Orthorhombic SrVS3 from first principles

SrVS3 was built from BaVS3 (Cmc21) by replacing Ba by Sr.

Structure relaxed by PBEsol in the program VASP. Also run on that structure: r2SCAN (VASP) and the hybrid HSE06 (VASP). Relaxed separately: the machine-learned potential SevenNet-0.

Computing times, on virtual CPUs of a shared Intel Xeon server
Method | k-points | One run
PBEsol (VASP) | 5×5×6 | not given
r2SCAN (VASP) | 5×5×6 | not given
HSE06 (VASP) | 3×3×3 | not given
SevenNet-0 | n/a | under 1 s on 1 CPU
PBEsol+DMFT (w2dynamics) | 6×6×6 | 6.9 min on 8 CPUs
One run is the wall time to compute the 10-atom cell from scratch, at fixed geometry with those k-points, plus any analysis of its bands, orbitals and charges, which differs between methods. DMFT's k-points and times are for primitive cells, which can have fewer atoms, and one run covers its bands and all the iterations of its loop.

A machine-learned potential finds that this structure, once disturbed, distorts and gains at least 35 meV per atom. The formation energy's elemental references include the S8 molecule. The density of states is a broadened average over interpolated bands, and can be 20% or more from the value at the Fermi level itself. The spins were started parallel, and another order may lie lower.

The crystal is orthorhombic (Cmc21). Its primitive cell in POSCAR format:
SrVS3
1.0
3.2529 -5.5444 0
3.2529 5.5444 0
0 0 5.4478
S V Sr
6 2 2
Direct
0.6736 0.3264 0.0198
0.3264 0.6736 0.5198
0.8374 0.6645 0.4879
0.1626 0.3355 0.9879
0.3355 0.1626 0.4879
0.6645 0.8374 0.9879
0.5249 0.4751 0.7538
0.4751 0.5249 0.2538
0.8382 0.1618 0.4986
0.1618 0.8382 0.9986

At 0 K, SevenNet-0 finds it unstable, with imaginary vibration at the zone centre (down to 56i cm⁻¹).

Property | Method and value
Formation energy (eV/atom) | PBEsol gives −1.363, SevenNet-0 gives −1.294
Spin moment per atom (μB) | PBEsol gives 0.10, r2SCAN gives 0.16, HSE06 gives 0.20
Volume per atom (Å³) | PBEsol gives 19.65, SevenNet-0 gives 21.17
Density of states at E_F (states/eV per atom) | PBEsol gives 0.54, r2SCAN gives 0.38

It has no band gap in PBEsol, and the states at the Fermi level are mainly V d. Dynamical mean-field theory (PBEsol+DMFT in w2dynamics; U = 4.9 eV and J = 0.64 eV on V d; a static U of 3 eV on S p) describes the paramagnet at 600 K. Such results depend on U and J, and some true Mott insulators stay metals. The paramagnet is a metal whose quasiparticles are damped, so its mass enhancement is rough. It has a mass enhancement of 1.7 and no large unscreened d moment.